Relaxed structures: Hf3Mo3CN5

In Hf3Mo3CN5, every Mo atom was replaced by Cr, Nb or W. Each began in the structure of Hf3Mo3CN5, and the atoms and the lattice relaxed within its symmetry.

Hf3Nb3CN5 (P3m1), held on the lattice of Hf3Mo3CN5, relaxed in PBE (VASP):
{"group": "P3m1", "cell": {"a": 3.169, "c": 15.248}, "sites": [["C", "1a", 0, 0, 0.0865], ["Hf", "1b", "1/3", "2/3", 0.0014], ["Hf", "1b", "1/3", "2/3", 0.4956], ["Hf", "1c", "2/3", "1/3", 0.67], ["N", "1a", 0, 0, 0.5827], ["N", "1b", "1/3", "2/3", 0.2526], ["N", "1b", "1/3", "2/3", 0.7487], ["N", "1c", "2/3", "1/3", 0.4158], ["N", "1c", "2/3", "1/3", 0.9154], ["Nb", "1a", 0, 0, 0.3328], ["Nb", "1a", 0, 0, 0.8308], ["Nb", "1c", "2/3", "1/3", 0.1677]]}
